Computed properties of RuIr3Sn4 (R3)

RuIr3Sn4 was derived from CoNi3Si4 (R3; itself made from NiSi by substitution) by replacing Si by Sn, then replacing Ni by Ir, then replacing Co by Ru.

Our DFT code relaxed the cell in PBEsol, with our DFT code's soft PAW datasets, plane waves to 420 eV, Gaussian smearing of 0.1 eV. A copy was also relaxed with the machine-learned potential PET-OMat-S.

Computing times, on virtual CPUs of a shared Intel Xeon (Granite Rapids) server
Method | k-points | One run
PBEsol (our DFT code) | 8×8×8 | 1.7 min on 2 CPUs
r2SCAN (our DFT code) | 8×8×8 | 3.2 min on 1 CPU
PET-OMat-S | n/a | under 1 s on 1 CPU
One run is the wall time to compute the 8-atom cell from scratch, at fixed geometry with those k-points, plus any analysis of its bands, orbitals and charges, which differs between methods.

The density of states is a broadened average over interpolated bands, and can be 20% or more from the value at the Fermi level itself.

Formation energy (eV/atom): PBEsol gives −0.083, PET-OMat-S gives −0.077
Volume per atom (Å³): PBEsol gives 17.10, PET-OMat-S gives 17.79
Bulk modulus (GPa): PET-OMat-S gives 171
Density of states at E_F (states/eV per atom): PBEsol gives 0.75

It has no band gap in PBEsol, and the states at the Fermi level are mainly Ir d and Ru d. Local-orbital PBEsol in the program CP2K disagrees on the formation energy, giving 0.146 eV/atom.

At 0 K, PET-OMat-S finds no imaginary vibration in a supercell of 64 atoms.

The crystal is trigonal, R3 (No. 146, hexagonal axes), with a = 7.271 Å, c = 8.967 Å. Its sites are Sn 3a (0, 0, 0.656), 9b (0.0501, 0.2735, 0.115); Ru 3a (0, 0, 0.350); Ir 9b (0.6308, 0.0716, 0.216).